KICl2 (R-3m)

This crystal was derived from CsICl2 (R-3m) by replacing Cs by K.

VASP relaxed the cell in r2SCAN, with PBE PAW potentials (Cl, K_sv, I), a 450 eV cutoff, Gaussian smearing of 0.02 eV. That geometry also served for G0W0@PBE (ABINIT). A copy was also relaxed with PBEsol (VASP).

Computing times, on virtual CPUs of a shared Intel Xeon server
Method | k-points | One run
r2SCAN (VASP) | 6×6×6 | not given
r2SCAN (GPAW) | 6×6×6 | 90 s on 2 CPUs
PBEsol (VASP) | 6×6×6 | not given
TPSS (Quantum ESPRESSO) | 6×6×6 | not given
PBEsol0 (PySCF) | 3×3×3 | not given
G0W0@PBE (ABINIT) | 3×3×3 | not given
One run is the wall time to compute the 4-atom cell from scratch, at fixed geometry with those k-points, plus any analysis of its bands, orbitals and charges, which differs between methods.

A machine-learned potential finds that this structure, once disturbed, distorts and gains at least 54 meV per atom. The G0W0@PBE k-mesh misses a band edge, which was reached by a step of 0.32 eV along the r2SCAN bands. Spin-orbit coupling is left out of the properties listed below, though the crystal holds I. The formation energy's elemental references include the I2 molecule.

The crystal is trigonal (R-3m). Its primitive cell in JSON:
{"lattice_angstrom": [[2.97, 1.7148, 4.2334], [-2.97, 1.7148, 4.2334], [0.0, -3.4295, 4.2334]], "species": ["Cl", "Cl", "I", "K"], "fractional": [[0.7012, 0.7012, 0.7012], [0.2988, 0.2988, 0.2988], [0.5, 0.5, 0.5], [0.0, 0.0, 0.0]]}

At 0 K, PBEsol finds a vibration that is very soft or unstable, though local-orbital PBEsol in the program SIESTA finds no imaginary vibration at the zone centre.

Band gap (eV): r2SCAN gives 2.42, G0W0@PBE gives 4.27, PBEsol gives 2.10
Formation energy (eV/atom): r2SCAN gives −1.249, PBEsol gives −1.152
Volume per atom (Å³): r2SCAN gives 32.34, PBEsol gives 31.37
Bulk modulus (GPa): PBEsol gives 11

In r2SCAN the gap is indirect; the valence edge is mainly I p and Cl p; the conduction edge is mainly I p and Cl p. The machine-learned potential PET-OMat-S disagrees on the volume per atom, giving 34.96 Å³.